Relaxed structures: Sr2FeNbO6

Biaxial strain was applied to Sr2FeNbO6 in the (110) plane. Positive strain is tensile. Indices refer to the conventional cell of the ordered crystal (P4/mmm). The atoms and the rest of the lattice relaxed, so that the only stress is the imposed one.

Sr2FeNbO6 (P4/mmm), +1.5% biaxial strain in the (110) plane, spin-polarized, relaxed in r2SCAN (VASP):
{"group": "Cmmm", "cell": {"a": 5.549, "b": 5.691, "c": 8.178}, "sites": [["Fe", "2d", 0, 0, 0.5], ["Nb", "2a", 0, 0, 0], ["O", "4e", 0.25, 0.25, 0], ["O", "4f", 0.25, 0.25, 0.5], ["O", "4k", 0, 0, 0.2404], ["Sr", "4l", 0, 0.5, 0.28]]}

Sr2FeNbO6 (P4/mmm), +1.5% biaxial strain in the (110) plane, spin-polarized, relaxed in PBEsol (Quantum ESPRESSO):
{"group": "Cmmm", "cell": {"a": 5.494, "b": 5.632, "c": 8.053}, "sites": [["Fe", "2d", 0, 0, 0.5], ["Nb", "2a", 0, 0, 0], ["O", "4e", 0.25, 0.25, 0], ["O", "4f", 0.25, 0.25, 0.5], ["O", "4k", 0, 0, 0.244], ["Sr", "4l", 0, 0.5, 0.2805]]}

Sr2FeNbO6 (P4/mmm), +3% biaxial strain in the (110) plane, spin-polarized, relaxed in r2SCAN (VASP):
{"group": "Cmmm", "cell": {"a": 5.494, "b": 5.775, "c": 8.299}, "sites": [["Fe", "2d", 0, 0, 0.5], ["Nb", "2a", 0, 0, 0], ["O", "4e", 0.25, 0.25, 0], ["O", "4f", 0.25, 0.25, 0.5], ["O", "4k", 0, 0, 0.2384], ["Sr", "4l", 0, 0.5, 0.2807]]}

Sr2FeNbO6 (P4/mmm), +3% biaxial strain in the (110) plane, spin-polarized, relaxed in PBEsol (Quantum ESPRESSO):
{"group": "Cmmm", "cell": {"a": 5.443, "b": 5.715, "c": 8.172}, "sites": [["Fe", "2d", 0, 0, 0.5], ["Nb", "2a", 0, 0, 0], ["O", "4e", 0.25, 0.25, 0], ["O", "4f", 0.25, 0.25, 0.5], ["O", "4k", 0, 0, 0.2416], ["Sr", "4l", 0, 0.5, 0.281]]}

Sr2FeNbO6 (P4/mmm), +4.5% biaxial strain in the (110) plane, spin-polarized, relaxed in r2SCAN (VASP):
{"group": "Cmmm", "cell": {"a": 5.442, "b": 5.859, "c": 8.42}, "sites": [["Fe", "2d", 0, 0, 0.5], ["Nb", "2a", 0, 0, 0], ["O", "4e", 0.25, 0.25, 0], ["O", "4f", 0.25, 0.25, 0.5], ["O", "4k", 0, 0, 0.2363], ["Sr", "4l", 0, 0.5, 0.2814]]}

Sr2FeNbO6 (P4/mmm), +4.5% biaxial strain in the (110) plane, spin-polarized, relaxed in PBEsol (Quantum ESPRESSO):
{"group": "Cmmm", "cell": {"a": 5.393, "b": 5.798, "c": 8.291}, "sites": [["Fe", "2d", 0, 0, 0.5], ["Nb", "2a", 0, 0, 0], ["O", "4e", 0.25, 0.25, 0], ["O", "4f", 0.25, 0.25, 0.5], ["O", "4k", 0, 0, 0.2393], ["Sr", "4l", 0, 0.5, 0.2815]]}

Sr2FeNbO6 (P4/mmm), +4.5% biaxial strain in the (110) plane, other dimensions held, spin-polarized, relaxed in r2SCAN (VASP):
{"group": "Cmmm", "cell": {"a": 5.607, "b": 5.859, "c": 8.42}, "sites": [["Fe", "2d", 0, 0, 0.5], ["Nb", "2a", 0, 0, 0], ["O", "4e", 0.25, 0.25, 0], ["O", "4f", 0.25, 0.25, 0.5], ["O", "4k", 0, 0, 0.2358], ["Sr", "4l", 0, 0.5, 0.2813]]}

Sr2FeNbO6 (P4/mmm), +4.5% biaxial strain in the (110) plane, other dimensions held, spin-polarized, relaxed in PBEsol (Quantum ESPRESSO):
{"group": "Cmmm", "cell": {"a": 5.548, "b": 5.798, "c": 8.291}, "sites": [["Fe", "2d", 0, 0, 0.5], ["Nb", "2a", 0, 0, 0], ["O", "4e", 0.25, 0.25, 0], ["O", "4f", 0.25, 0.25, 0.5], ["O", "4k", 0, 0, 0.2387], ["Sr", "4l", 0, 0.5, 0.2815]]}
